Sr3Hg2Sn2 (Immm)

Sr3Hg2Sn2 was derived from Sr3Zn2Sn2 (Immm) by replacing Zn by Hg.

The geometry is from PBEsol (VASP, 500 eV cutoff) under symmetry constraints. Values from the machine-learned potential PET-MAD-S 1.6 follow a separate relaxation.

Computing times, on virtual CPUs of a shared Intel Xeon server
Method | k-points | One run
PBEsol (VASP) | 9×9×9 | 2.7 min on 6 CPUs
r2SCAN (VASP) | 9×9×9 | 4.9 min on 12 CPUs
OFR2 (VASP) | 9×9×9 | 6.9 min on 8 CPUs
PET-MAD-S 1.6 | n/a | under 1 s on 1 CPU
One run is the wall time to compute the 7-atom cell from scratch, at fixed geometry with those k-points, plus any analysis of its bands, orbitals and charges, which differs between methods.

The density of states is a broadened average over interpolated bands, and can be 20% or more from the value at the Fermi level itself.

The crystal is orthorhombic (Immm). Its primitive cell in JSON:
{"lattice_angstrom": [[0.0, -4.8334, 0.0], [-4.3619, 0.0, 0.0], [2.181, 2.4167, -10.4206]], "species": ["Hg", "Hg", "Sr", "Sr", "Sr", "Sn", "Sn"], "fractional": [[0.5661, 0.5661, 0.1321], [0.4339, 0.4339, 0.8679], [0.0, 0.0, 0.0], [0.3126, 0.8126, 0.6252], [0.6874, 0.1874, 0.3748], [0.1436, 0.6436, 0.2872], [0.8564, 0.3564, 0.7128]]}

Method | Formation energy (eV/atom) | Volume per atom (Å³) | Bulk modulus (GPa) | Density of states at E_F (states/eV per atom)
PBEsol | −0.605 | 31.39 | n/a | 0.47
PET-MAD-S 1.6 | −0.648 | 32.65 | 35 | n/a

It has no band gap in PBEsol, and the states at the Fermi level are mainly Sn p and Sr d.

At 0 K, PET-MAD-S 1.6 finds no imaginary vibration in a supercell of 28 atoms.